Relaxed structures: Sn4GeSe10

In Sn4GeSe10, one Sn atom in 12 (site 2 of 2) was replaced by Sb or Pb. All runs used one cell of 45 atoms, in which the atoms and the lattice relaxed.

Sn4GeSe10 (P-3m1), relaxed in r2SCAN+rVV10:
{"group": "P-3m1", "cell": {"a": 3.783, "c": 31.044}, "sites": [["Ge", "1a", 0, 0, 0], ["Se", "2d", "1/3", "2/3", 0.0466], ["Se", "2d", "1/3", "2/3", 0.2469], ["Se", "2d", "1/3", "2/3", 0.4498], ["Se", "2d", "1/3", "2/3", 0.6526], ["Se", "2d", "1/3", "2/3", 0.8556], ["Sn", "2c", 0, 0, 0.1957], ["Sn", "2c", 0, 0, 0.3986]]}

Sb substituting for Sn (site 2 of 2) in Sn4GeSe10 (P-3m1), 1 in 12, relaxed in r2SCAN+D3(BJ):
{"group": "P31m", "cell": {"a": 6.552, "c": 31.056}, "sites": [["Ge", "1a", 0, 0, 0.0002], ["Ge", "2b", "1/3", "2/3", 0.0002], ["Sb", "1a", 0, 0, 0.6014], ["Se", "3c", 0, 0.3333, 0.0467], ["Se", "3c", 0, 0.3333, 0.2468], ["Se", "3c", 0, 0.3334, 0.8558], ["Se", "3c", 0, 0.3334, 0.4492], ["Se", "3c", 0, 0.339, 0.6533], ["Se", "3c", 0, 0.6608, 0.5496], ["Se", "3c", 0, 0.6665, 0.7535], ["Se", "3c", 0, 0.6666, 0.3469], ["Se", "3c", 0, 0.6666, 0.9538], ["Se", "3c", 0, 0.6667, 0.1446], ["Sn", "1a", 0, 0, 0.1956], ["Sn", "1a", 0, 0, 0.3979], ["Sn", "1a", 0, 0, 0.8047], ["Sn", "2b", "1/3", "2/3", 0.1956], ["Sn", "2b", "1/3", "2/3", 0.3979], ["Sn", "2b", "1/3", "2/3", 0.6015], ["Sn", "2b", "1/3", "2/3", 0.8047]]}

Sb substituting for Sn (site 2 of 2) in Sn4GeSe10 (P-3m1), 1 in 12, relaxed in rVV10:
{"group": "P31m", "cell": {"a": 6.761, "c": 29.882}, "sites": [["Ge", "1a", 0, 0, 0], ["Ge", "2b", "1/3", "2/3", 0.0001], ["Sb", "1a", 0, 0, 0.6023], ["Se", "3c", 0, 0.333, 0.0497], ["Se", "3c", 0, 0.333, 0.8617], ["Se", "3c", 0, 0.3332, 0.2473], ["Se", "3c", 0, 0.3336, 0.4517], ["Se", "3c", 0, 0.3391, 0.6576], ["Se", "3c", 0, 0.6605, 0.5473], ["Se", "3c", 0, 0.6656, 0.7527], ["Se", "3c", 0, 0.6662, 0.9505], ["Se", "3c", 0, 0.6664, 0.343], ["Se", "3c", 0, 0.6665, 0.1386], ["Sn", "1a", 0, 0, 0.193], ["Sn", "1a", 0, 0, 0.3973], ["Sn", "1a", 0, 0, 0.8069], ["Sn", "2b", "1/3", "2/3", 0.1931], ["Sn", "2b", "1/3", "2/3", 0.3973], ["Sn", "2b", "1/3", "2/3", 0.6025], ["Sn", "2b", "1/3", "2/3", 0.8072]]}

Sb substituting for Sn (site 2 of 2) in Sn4GeSe10 (P-3m1), 1 in 12, relaxed in r2SCAN+rVV10:
{"group": "P31m", "cell": {"a": 6.555, "c": 31.09}, "sites": [["Ge", "1a", 0, 0, 0.0001], ["Ge", "2b", "1/3", "2/3", 0.0001], ["Sb", "1a", 0, 0, 0.6014], ["Se", "3c", 0, 0.3333, 0.0466], ["Se", "3c", 0, 0.3333, 0.2469], ["Se", "3c", 0, 0.3334, 0.8558], ["Se", "3c", 0, 0.3334, 0.4493], ["Se", "3c", 0, 0.3392, 0.6533], ["Se", "3c", 0, 0.6607, 0.5496], ["Se", "3c", 0, 0.6665, 0.7535], ["Se", "3c", 0, 0.6666, 0.3469], ["Se", "3c", 0, 0.6666, 0.9536], ["Se", "3c", 0, 0.6667, 0.1446], ["Sn", "1a", 0, 0, 0.1957], ["Sn", "1a", 0, 0, 0.398], ["Sn", "1a", 0, 0, 0.8047], ["Sn", "2b", "1/3", "2/3", 0.1957], ["Sn", "2b", "1/3", "2/3", 0.398], ["Sn", "2b", "1/3", "2/3", 0.6014], ["Sn", "2b", "1/3", "2/3", 0.8047]]}

Pb substituting for Sn (site 2 of 2) in Sn4GeSe10 (P-3m1), 1 in 12, relaxed in r2SCAN+D3(BJ):
{"group": "P31m", "cell": {"a": 6.565, "c": 30.951}, "sites": [["Ge", "1a", 0, 0, 0], ["Ge", "2b", "1/3", "2/3", 0], ["Pb", "1a", 0, 0, 0.6014], ["Se", "3c", 0, 0.333, 0.4496], ["Se", "3c", 0, 0.3333, 0.2468], ["Se", "3c", 0, 0.3334, 0.0465], ["Se", "3c", 0, 0.3336, 0.8557], ["Se", "3c", 0, 0.3445, 0.6539], ["Se", "3c", 0, 0.6555, 0.549], ["Se", "3c", 0, 0.6664, 0.3472], ["Se", "3c", 0, 0.6667, 0.1444], ["Se", "3c", 0, 0.6667, 0.9535], ["Se", "3c", 0, 0.6671, 0.7533], ["Sn", "1a", 0, 0, 0.1956], ["Sn", "1a", 0, 0, 0.3983], ["Sn", "1a", 0, 0, 0.8046], ["Sn", "2b", "1/3", "2/3", 0.1956], ["Sn", "2b", "1/3", "2/3", 0.3985], ["Sn", "2b", "1/3", "2/3", 0.6014], ["Sn", "2b", "1/3", "2/3", 0.8045]]}

Pb substituting for Sn (site 2 of 2) in Sn4GeSe10 (P-3m1), 1 in 12, relaxed in rVV10 (doubtful: it relaxed to a cell whose proportions differ from the given one's by over 8%):
{"group": "P31m", "cell": {"a": 6.797, "c": 29.501}, "sites": [["Ge", "1a", 0, 0, 0.9994], ["Ge", "2b", "1/3", "2/3", 0.9995], ["Pb", "1a", 0, 0, 0.603], ["Se", "3c", 0, 0.3324, 0.4524], ["Se", "3c", 0, 0.3332, 0.2472], ["Se", "3c", 0, 0.3334, 0.0494], ["Se", "3c", 0, 0.3341, 0.8626], ["Se", "3c", 0, 0.3478, 0.6593], ["Se", "3c", 0, 0.6525, 0.5469], ["Se", "3c", 0, 0.6657, 0.3428], ["Se", "3c", 0, 0.6666, 0.1374], ["Se", "3c", 0, 0.6667, 0.9494], ["Se", "3c", 0, 0.6672, 0.7526], ["Sn", "1a", 0, 0, 0.1925], ["Sn", "1a", 0, 0, 0.3974], ["Sn", "1a", 0, 0, 0.8076], ["Sn", "2b", "1/3", "2/3", 0.1925], ["Sn", "2b", "1/3", "2/3", 0.3979], ["Sn", "2b", "1/3", "2/3", 0.603], ["Sn", "2b", "1/3", "2/3", 0.8072]]}

Pb substituting for Sn (site 2 of 2) in Sn4GeSe10 (P-3m1), 1 in 12, relaxed in r2SCAN+rVV10:
{"group": "P31m", "cell": {"a": 6.568, "c": 30.984}, "sites": [["Ge", "1a", 0, 0, 0], ["Ge", "2b", "1/3", "2/3", 0], ["Pb", "1a", 0, 0, 0.6014], ["Se", "3c", 0, 0.3329, 0.4497], ["Se", "3c", 0, 0.3333, 0.2468], ["Se", "3c", 0, 0.3334, 0.0466], ["Se", "3c", 0, 0.3337, 0.8558], ["Se", "3c", 0, 0.3445, 0.6539], ["Se", "3c", 0, 0.6555, 0.549], ["Se", "3c", 0, 0.6664, 0.3472], ["Se", "3c", 0, 0.6667, 0.1443], ["Se", "3c", 0, 0.6667, 0.9535], ["Se", "3c", 0, 0.6671, 0.7533], ["Sn", "1a", 0, 0, 0.1956], ["Sn", "1a", 0, 0, 0.3983], ["Sn", "1a", 0, 0, 0.8047], ["Sn", "2b", "1/3", "2/3", 0.1956], ["Sn", "2b", "1/3", "2/3", 0.3985], ["Sn", "2b", "1/3", "2/3", 0.6014], ["Sn", "2b", "1/3", "2/3", 0.8045]]}
